Relaxed structures: CdHgZn6Te8

In CdHgZn6Te8, a fraction x of the Te atoms was replaced by Se. Every composition used one cell of 16 atoms with 8 of these sites, and the atoms and the lattice relaxed.

CdHgZn6Te7Se (Cm), relaxed in PBEsol (VASP):
{"group": "Cm", "cell": {"a": 29.514, "b": 4.318, "c": 7.461, "beta": 104.64}, "sites": [["Cd", "2a", 0.1212, 0.5, 0.2926], ["Hg", "2a", 0.122, 0, 0.7831], ["Se", "2a", 0.4042, 0.5, 0.2363], ["Te", "2a", 0.0235, 0.5, 0.1948], ["Te", "2a", 0.0248, 0, 0.6888], ["Te", "2a", 0.1618, 0.5, 0.9976], ["Te", "2a", 0.1644, 0, 0.4936], ["Te", "2a", 0.2853, 0, 0.956], ["Te", "2a", 0.2853, 0.5, 0.4497], ["Te", "2a", 0.4049, 0, 0.7378], ["Zn", "2a", 0.2533, 0.5, 0.0869], ["Zn", "2a", 0.2565, 0, 0.591], ["Zn", "2a", 0.3775, 0.5, 0.5297], ["Zn", "2a", 0.3777, 0, 0.0566], ["Zn", "2a", 0.4908, 0.5, 0.3249], ["Zn", "2a", 0.4966, 0, 0.8307]]}

CdHgZn6Te3Se5 (Cm), relaxed in PBEsol (VASP):
{"group": "Cm", "cell": {"a": 28.532, "b": 4.172, "c": 7.196, "beta": 104.61}, "sites": [["Cd", "2a", 0.1161, 0.5, 0.9566], ["Hg", "2a", 0.1236, 0, 0.4566], ["Se", "2a", 0.0221, 0.5, 0.8525], ["Se", "2a", 0.0272, 0, 0.3589], ["Se", "2a", 0.1603, 0.5, 0.3204], ["Se", "2a", 0.2843, 0.5, 0.1223], ["Se", "2a", 0.4073, 0.5, 0.5726], ["Te", "2a", 0.1641, 0, 0.8423], ["Te", "2a", 0.2835, 0, 0.6097], ["Te", "2a", 0.4054, 0, 0.0742], ["Zn", "2a", 0.0001, 0.5, 0.1698], ["Zn", "2a", 0.2486, 0.5, 0.4007], ["Zn", "2a", 0.2589, 0, 0.9376], ["Zn", "2a", 0.3733, 0.5, 0.2231], ["Zn", "2a", 0.3784, 0, 0.6958], ["Zn", "2a", 0.4969, 0.5, 0.6568]]}

CdHgZn6TeSe7 (Cm), relaxed in PBEsol (VASP):
{"group": "Cm", "cell": {"a": 27.988, "b": 4.098, "c": 7.084, "beta": 104.64}, "sites": [["Cd", "2a", 0.1241, 0.5, 0.9595], ["Hg", "2a", 0.1191, 0, 0.4506], ["Se", "2a", 0.0228, 0, 0.3567], ["Se", "2a", 0.0265, 0.5, 0.859], ["Se", "2a", 0.1614, 0, 0.8256], ["Se", "2a", 0.1626, 0.5, 0.333], ["Se", "2a", 0.284, 0, 0.616], ["Se", "2a", 0.4056, 0.5, 0.576], ["Se", "2a", 0.4067, 0, 0.0703], ["Te", "2a", 0.2843, 0.5, 0.1178], ["Zn", "2a", 0.2511, 0, 0.9028], ["Zn", "2a", 0.2527, 0.5, 0.4329], ["Zn", "2a", 0.3753, 0, 0.7091], ["Zn", "2a", 0.3804, 0.5, 0.2138], ["Zn", "2a", 0.4965, 0.5, 0.668], ["Zn", "2a", 0.4969, 0, 0.1589]]}

CdHgZn6Se8 (Cm), relaxed in r2SCAN (VASP):
{"group": "Cm", "cell": {"a": 27.937, "b": 4.075, "c": 7.052, "beta": 104.61}, "sites": [["Cd", "2a", 0.3769, 0, 0.7098], ["Hg", "2a", 0.3788, 0.5, 0.2119], ["Se", "2a", 0.0955, 0, 0.7624], ["Se", "2a", 0.0956, 0.5, 0.2622], ["Se", "2a", 0.2159, 0, 0.5493], ["Se", "2a", 0.2159, 0.5, 0.0494], ["Se", "2a", 0.3353, 0, 0.0009], ["Se", "2a", 0.3356, 0.5, 0.5033], ["Se", "2a", 0.4748, 0, 0.808], ["Se", "2a", 0.4762, 0.5, 0.3096], ["Zn", "2a", 0.0046, 0, 0.6726], ["Zn", "2a", 0.0047, 0.5, 0.1703], ["Zn", "2a", 0.125, 0, 0.4583], ["Zn", "2a", 0.1251, 0.5, 0.9583], ["Zn", "2a", 0.2449, 0, 0.9121], ["Zn", "2a", 0.2451, 0.5, 0.4118]]}

CdHgZn6Se8 (Cm), relaxed in PBEsol (VASP):
{"group": "Cm", "cell": {"a": 27.763, "b": 4.055, "c": 7.014, "beta": 104.63}, "sites": [["Cd", "2a", 0.1231, 0.5, 0.2901], ["Hg", "2a", 0.1213, 0, 0.7879], ["Se", "2a", 0.024, 0, 0.6907], ["Se", "2a", 0.0254, 0.5, 0.1924], ["Se", "2a", 0.1642, 0, 0.4962], ["Se", "2a", 0.1643, 0.5, 0.9987], ["Se", "2a", 0.2839, 0, 0.9507], ["Se", "2a", 0.284, 0.5, 0.4509], ["Se", "2a", 0.4044, 0, 0.7376], ["Se", "2a", 0.4044, 0.5, 0.2373], ["Zn", "2a", 0.2549, 0, 0.5884], ["Zn", "2a", 0.255, 0.5, 0.0882], ["Zn", "2a", 0.375, 0, 0.0415], ["Zn", "2a", 0.3751, 0.5, 0.5415], ["Zn", "2a", 0.4955, 0, 0.8305], ["Zn", "2a", 0.4956, 0.5, 0.3274]]}
